Relaxed structures: BaSrNiMoO6

In BaSrNiMoO6, one Ni atom in 4 was replaced by Al or Co. All runs used one cell of 40 atoms, in which the atoms and the lattice relaxed.

Al substituting for Ni in BaSrNiMoO6 (F-43m), 1 in 4, spin-polarized, relaxed in PBEsol (VASP):
{"group": "P-43m", "cell": {"a": 7.884}, "sites": [["Al", "1a", 0, 0, 0], ["Ba", "4e", 0.2516, 0.2516, 0.7484], ["Mo", "1b", 0.5, 0.5, 0.5], ["Mo", "3d", 0, 0, 0.5], ["Ni", "3c", 0, 0.5, 0.5], ["O", "6f", 0, 0, 0.2476], ["O", "6g", 0.2567, 0.5, 0.5], ["O", "12h", 0, 0.2415, 0.5], ["Sr", "4e", 0.2518, 0.2518, 0.2518]]}
